NaAgO4 (P2/m)

This crystal was built from NaLiO4 (P2/m; itself made from LiO2 by substitution) by replacing Li by Ag.

The geometry is from PBEsol (VASP, 520 eV cutoff) under symmetry constraints. Single-point runs followed with r2SCAN (Quantum ESPRESSO). Values from the machine-learned potential SevenNet-l3i5 follow a separate relaxation.

Computing times, on virtual CPUs of a shared server
Method | k-points | One run
PBEsol (VASP) | 10×12×8 | not given
r2SCAN (Quantum ESPRESSO) | 10×12×8 | 6.5 min on 16 CPUs
SevenNet-l3i5 | n/a | under 1 s on 1 CPU
One run is the wall time to compute the 6-atom cell from scratch, at fixed geometry with those k-points, plus any analysis of its bands, orbitals and charges, which differs between methods.

A machine-learned potential finds that this structure, once disturbed, distorts and gains at least 17 meV per atom. The density of states is a broadened average over interpolated bands, and can be 20% or more from the value at the Fermi level itself. A review of the runs doubts the density of states, as the average over energy may be far from the value at the Fermi level itself, and can even change the other way.

The crystal is monoclinic (P2/m). Its primitive cell in fractional coordinates:
a, b, c = 4.065, 3.499, 5.112 Å; α, β, γ = 90°, 89.8°, 90°
Ag 0.5 0.5 0.5
O 0.6263 0.5 0.0902
O 0.3737 0.5 0.9098
O 0.1495 0 0.4346
O 0.8505 0 0.5654
Na 0 0 0

Property | Method and value
Formation energy (eV/atom) | PBEsol gives −0.458, SevenNet-l3i5 gives −0.393
Volume per atom (Å³) | PBEsol gives 12.12, SevenNet-l3i5 gives 13.37
Density of states at E_F (states/eV per atom) | PBEsol gives 0.68, r2SCAN gives 0.60

It has no band gap in PBEsol, and the states at the Fermi level are mainly O p. In Quantum ESPRESSO, PBEsol gives a formation energy of −0.413 eV/atom.

At 0 K, SevenNet-l3i5 finds almost no stiffness against one strain.